Orthorhombic LaPdInGa from first principles

This crystal was modelled from LaNiInGa (Cmmm; itself made from LaNiGa2 by substitution) by replacing Ni by Pd.

How was it computed?
VASP relaxed the cell in PBEsol, with PBE PAW potentials (Ga_d, Pd, In_d, La), a 450 eV cutoff, Gaussian smearing of 0.1 eV. That geometry also served for rSCAN (VASP). A copy was also relaxed with the machine-learned potential MACE-MPA-0.

Computing times, on virtual CPUs of a shared server
Method | k-points | One run
PBEsol (VASP) | 9×9×9 | 2.7 min on 8 CPUs
rSCAN (VASP) | 9×9×9 | 8.4 min on 12 CPUs
MACE-MPA-0 | n/a | under 1 s on 1 CPU
One run is the wall time to compute the 8-atom cell from scratch, at fixed geometry with those k-points, plus any analysis of its bands, orbitals and charges, which differs between methods.

The density of states is a broadened average over interpolated bands, and can be 20% or more from the value at the Fermi level itself.

Where are the atoms?
The crystal is orthorhombic (Cmmm). Its primitive cell in POSCAR format:
LaPdInGa
1.0
4.342 0 0
0 0 4.3916
2.171 -9.455 0
Pd Ga In La
2 2 2 2
Direct
0.5861 0.5 0.8277
0.4139 0.5 0.1723
0.7159 0.5 0.5681
0.2841 0.5 0.4319
0.5 0 0
0 0.5 0
0.8505 0 0.299
0.1495 0 0.701

What does the calculation predict?
Property | PBEsol | MACE-MPA-0 | rSCAN
Formation energy (eV/atom) | −0.701 | −0.720 | n/a
Volume per atom (Å³) | 22.54 | 23.49 | n/a
Bulk modulus (GPa) | n/a | 68 | n/a
Density of states at E_F (states/eV per atom) | 0.68 | n/a | 0.61

It has no band gap in PBEsol.

What is known of its stability?
At 0 K, MACE-MPA-0 finds no imaginary vibration in a supercell of 32 atoms.